Relaxed structures: HfMoSi2C4

In HfMoSi2C4, one Mo atom in 4 was replaced by Fe or W. All runs used one cell of 32 atoms, in which the atoms and the lattice relaxed.

HfMoSi2C4 (P3m1), relaxed in PBE:
{"group": "P3m1", "cell": {"a": 3.236, "c": 11.016}, "sites": [["C", "1a", 0, 0, 0.2691], ["C", "1b", "1/3", "2/3", 0.0085], ["C", "1b", "1/3", "2/3", 0.4958], ["C", "1c", "2/3", "1/3", 0.7194], ["Hf", "1b", "1/3", "2/3", 0.8049], ["Mo", "1a", 0, 0, 0.077], ["Si", "1b", "1/3", "2/3", 0.3221], ["Si", "1c", "2/3", "1/3", 0.5512]]}

Fe substituting for Mo in HfMoSi2C4 (P3m1), 1 in 4, relaxed in PBE:
{"group": "P3m1", "cell": {"a": 6.469, "c": 10.824}, "sites": [["C", "1a", 0, 0, 0.7352], ["C", "1b", "1/3", "2/3", 0.2798], ["C", "1c", "2/3", "1/3", 0.5055], ["C", "1c", "2/3", "1/3", 0.9837], ["C", "3d", 0.0003, 0.5001, 0.7351], ["C", "3d", 0.1505, 0.3011, 0.9814], ["C", "3d", 0.1665, 0.3329, 0.5059], ["C", "3d", 0.3321, 0.166, 0.2776], ["Fe", "1a", 0, 0, 0.923], ["Hf", "1c", "2/3", "1/3", 0.1899], ["Hf", "3d", 0.1675, 0.335, 0.1907], ["Mo", "3d", 0.0185, 0.5093, 0.9292], ["Si", "1b", "1/3", "2/3", 0.4508], ["Si", "1c", "2/3", "1/3", 0.6822], ["Si", "3d", 0.1644, 0.3289, 0.6832], ["Si", "3d", 0.3327, 0.1664, 0.4495]]}

Fe substituting for Mo in HfMoSi2C4 (P3m1), 1 in 4, relaxed in r2SCAN:
{"group": "P3m1", "cell": {"a": 6.442, "c": 10.78}, "sites": [["C", "1a", 0, 0, 0.7354], ["C", "1b", "1/3", "2/3", 0.2792], ["C", "1c", "2/3", "1/3", 0.5052], ["C", "1c", "2/3", "1/3", 0.9839], ["C", "3d", 0.1514, 0.3028, 0.9825], ["C", "3d", 0.1665, 0.333, 0.5056], ["C", "3d", 0.3326, 0.1663, 0.2777], ["C", "3d", 0.5, 0, 0.7344], ["Fe", "1a", 0, 0, 0.9242], ["Hf", "1c", "2/3", "1/3", 0.1906], ["Hf", "3d", 0.1671, 0.3342, 0.192], ["Mo", "3d", 0.0184, 0.5092, 0.9286], ["Si", "1b", "1/3", "2/3", 0.4502], ["Si", "1c", "2/3", "1/3", 0.6815], ["Si", "3d", 0.1643, 0.3285, 0.6827], ["Si", "3d", 0.3328, 0.1664, 0.4492]]}

W substituting for Mo in HfMoSi2C4 (P3m1), 1 in 4, relaxed in PBE:
{"group": "P3m1", "cell": {"a": 6.473, "c": 11.021}, "sites": [["C", "1a", 0, 0, 0.7322], ["C", "1b", "1/3", "2/3", 0.2806], ["C", "1c", "2/3", "1/3", 0.504], ["C", "1c", "2/3", "1/3", 0.9922], ["C", "3d", 0.1663, 0.3326, 0.9913], ["C", "3d", 0.1666, 0.3332, 0.5043], ["C", "3d", 0.3329, 0.1665, 0.2807], ["C", "3d", 0.5001, 0.0002, 0.7306], ["Hf", "1c", "2/3", "1/3", 0.1956], ["Hf", "3d", 0.1666, 0.3332, 0.1951], ["Mo", "3d", 0.5006, 0.0012, 0.9228], ["Si", "1b", "1/3", "2/3", 0.4487], ["Si", "1c", "2/3", "1/3", 0.6776], ["Si", "3d", 0.167, 0.3339, 0.6778], ["Si", "3d", 0.3333, 0.1666, 0.4487], ["W", "1a", 0, 0, 0.9234]]}

W substituting for Mo in HfMoSi2C4 (P3m1), 1 in 4, relaxed in r2SCAN:
{"group": "P3m1", "cell": {"a": 6.449, "c": 10.966}, "sites": [["C", "1a", 0, 0, 0.7319], ["C", "1b", "1/3", "2/3", 0.2804], ["C", "1c", "2/3", "1/3", 0.5037], ["C", "1c", "2/3", "1/3", 0.9927], ["C", "3d", 0.166, 0.332, 0.9919], ["C", "3d", 0.1666, 0.3331, 0.504], ["C", "3d", 0.3329, 0.1665, 0.2804], ["C", "3d", 0.5001, 0.0002, 0.7302], ["Hf", "1c", "2/3", "1/3", 0.1963], ["Hf", "3d", 0.1666, 0.3333, 0.1958], ["Mo", "3d", 0.5006, 0.0011, 0.9233], ["Si", "1b", "1/3", "2/3", 0.4484], ["Si", "1c", "2/3", "1/3", 0.6772], ["Si", "3d", 0.1669, 0.3339, 0.6774], ["Si", "3d", 0.3333, 0.1666, 0.4483], ["W", "1a", 0, 0, 0.9237]]}
